Relaxed structures: Pd2Cu3

The amount of Au in Pd2Cu3 was varied, by putting it in place of one Cu atom (site 2 of 4) in cells of 20 and 10 atoms. In each cell the atoms and the lattice relaxed.

Pd2Cu3 (P4/mmm), relaxed in LDA (VASP):
{"group": "P4/mmm", "cell": {"a": 2.939, "c": 14.239}, "sites": [["Cu", "1a", 0, 0, 0], ["Cu", "1d", 0.5, 0.5, 0.5], ["Cu", "2h", 0.5, 0.5, 0.0892], ["Cu", "2h", 0.5, 0.5, 0.2949], ["Pd", "2g", 0, 0, 0.1915], ["Pd", "2g", 0, 0, 0.3972]]}

Au substituting for Cu (site 2 of 4) in Pd2Cu3 (P4/mmm), 8.33% Au, relaxed in LDA (VASP):
20
Lattice="-2.9185 2.9185 0 -2.9185 -2.9185 0 2.9185 0 14.8128" pbc="T T T"
Cu -1.459 -1.459 1.202
Cu -1.459 1.459 1.203
Pd -2.919 0 2.67
Pd 0 0 2.67
Au -1.459 -1.459 4.367
Cu -1.459 1.459 4.374
Pd -2.919 0 6.054
Pd 0 0 6.054
Cu -1.459 -1.459 7.527
Cu -1.459 1.459 7.528
Pd -2.919 0 9.009
Pd 0 0 9.009
Cu -1.459 -1.459 10.483
Cu -1.459 1.459 10.482
Pd -2.919 0 11.974
Pd 0 0 11.974
Cu -1.459 -1.459 13.447
Cu -1.459 1.459 13.447
Cu -2.919 0 14.732
Cu 0 0 14.732

Au substituting for Cu (site 2 of 4) in Pd2Cu3 (P4/mmm), 16.7% Au, relaxed in LDA (VASP):
10
Lattice="2.927 0 0 0 2.927 0 0 0 15.0099" pbc="T T T"
Cu 1.464 1.464 1.14
Pd 0 0 2.597
Au 1.464 1.464 4.427
Pd 0 0 6.247
Cu 1.464 1.464 7.711
Pd 0 0 9.184
Cu 1.464 1.464 10.648
Pd 0 0 12.131
Cu 1.464 1.464 13.595
Cu 0 0 14.874
